Relaxed structures: Sc2GaN3

In Sc2GaN3, one N atom in 15 (site 1 of 2) was replaced by C, O or S. All runs used one cell of 30 atoms, in which the atoms and the lattice relaxed.

C substituting for N (site 1 of 2) in Sc2GaN3 (Immm), 1 in 15, spin-polarized, relaxed in PBEsol (VASP):
30
Lattice="-4.6849 -2.2491 -4.604 -4.6849 -2.2491 4.604 -6.245 4.495 0" pbc="T T T"
N -6.246 -2.249 -3.067
Sc -9.369 -0.002 -3.09
Sc -6.247 -0.009 -3.076
N -9.389 2.247 -3.133
Sc -7.806 -2.25 -1.528
Sc -4.686 -2.249 -1.528
N -10.925 0.006 -1.505
N -7.813 -0.01 -1.505
N -4.715 -0.005 -1.502
Sc -7.808 2.208 -1.525
N -12.499 -2.199 -0.001
N -9.362 -2.192 0.004
N -6.246 -2.249 0.006
Ga -12.493 0 0.006
Ga -9.369 -0.002 0.003
Ga -6.244 -0.004 0.006
Ga -3.128 0.004 -0.033
N -9.375 2.188 0.004
N -6.239 2.195 -0.001
Sc -7.816 -2.244 1.535
N -10.938 -0.004 1.5
N -7.8 0 1.5
N -4.664 -0.001 1.471
Sc -10.921 2.24 1.535
Sc -7.805 2.255 1.528
Sc -9.369 -0.002 3.069
Sc -6.245 0.037 3.079
N -9.338 2.25 3.102
C -6.246 -2.249 3.176
Ga -10.925 2.242 4.571

O substituting for N (site 1 of 2) in Sc2GaN3 (Immm), 1 in 15, relaxed in PBEsol (VASP):
30
Lattice="-4.6631 -2.223 -4.635 -4.6631 -2.223 4.635 -6.2173 4.4453 0" pbc="T T T"
Ga -10.777 2.209 -4.535
N -6.217 -2.223 -3.176
Sc -9.326 0 -3.095
Sc -6.221 -0.007 -3.111
N -9.297 2.224 -3.121
Sc -7.775 -2.232 -1.53
Sc -4.66 -2.214 -1.53
N -10.881 -0.012 -1.481
N -7.772 0.011 -1.481
N -4.648 0.001 -1.485
Sc -7.767 2.217 -1.536
N -9.333 -2.272 -0.008
N -6.217 -2.223 -0.003
Ga -12.409 0.023 -0.008
Ga -9.326 0 -0.002
Ga -6.243 -0.024 -0.008
N -3.106 2.161 -0.005
N -9.32 2.271 -0.008
N -6.22 2.285 -0.005
Ga -3.212 0.013 0.1
Sc -7.792 -2.215 1.511
N -10.88 -0.002 1.48
N -7.772 0.001 1.48
N -4.692 -0.002 1.514
Sc -10.861 2.214 1.511
Sc -7.768 2.229 1.524
O -6.217 -2.223 3.021
Sc -9.326 0 3.101
Sc -6.222 0.006 3.099
N -9.341 2.221 3.15

S substituting for N (site 1 of 2) in Sc2GaN3 (Immm), 1 in 15, relaxed in PBEsol (VASP):
30
Lattice="-4.6991 -2.2591 -4.672 -4.6991 -2.2591 4.672 -6.2847 4.5587 0" pbc="T T T"
Ga -10.765 2.134 -4.565
Sc -6.273 -0.032 -3.153
N -9.38 2.294 -3.159
N -6.267 -2.255 -3.106
Sc -9.41 0.024 -3.133
Sc -7.841 -2.277 -1.56
Sc -4.694 -2.233 -1.56
Sc -7.827 2.091 -1.558
N -7.827 -0.026 -1.526
N -4.719 0.018 -1.495
N -10.993 0.075 -1.526
N -6.267 -2.255 0.003
N -9.421 -2.142 -0.022
Ga -6.315 -0.062 0.004
Ga -9.41 0.024 0.026
Ga -12.505 0.11 0.004
N -9.399 2.191 -0.022
N -6.261 2.301 -0.001
N -3.161 2.266 -0.001
Ga -3.356 0.174 0.107
Sc -7.93 -2.218 1.435
Sc -10.889 2.266 1.435
N -10.995 0.02 1.498
N -7.824 0.028 1.498
N -4.74 0.014 1.513
Sc -7.847 2.339 1.519
Sc -9.41 0.024 3.101
Sc -6.293 0.217 3.114
N -9.401 2.29 3.176
S -6.267 -2.255 3.283
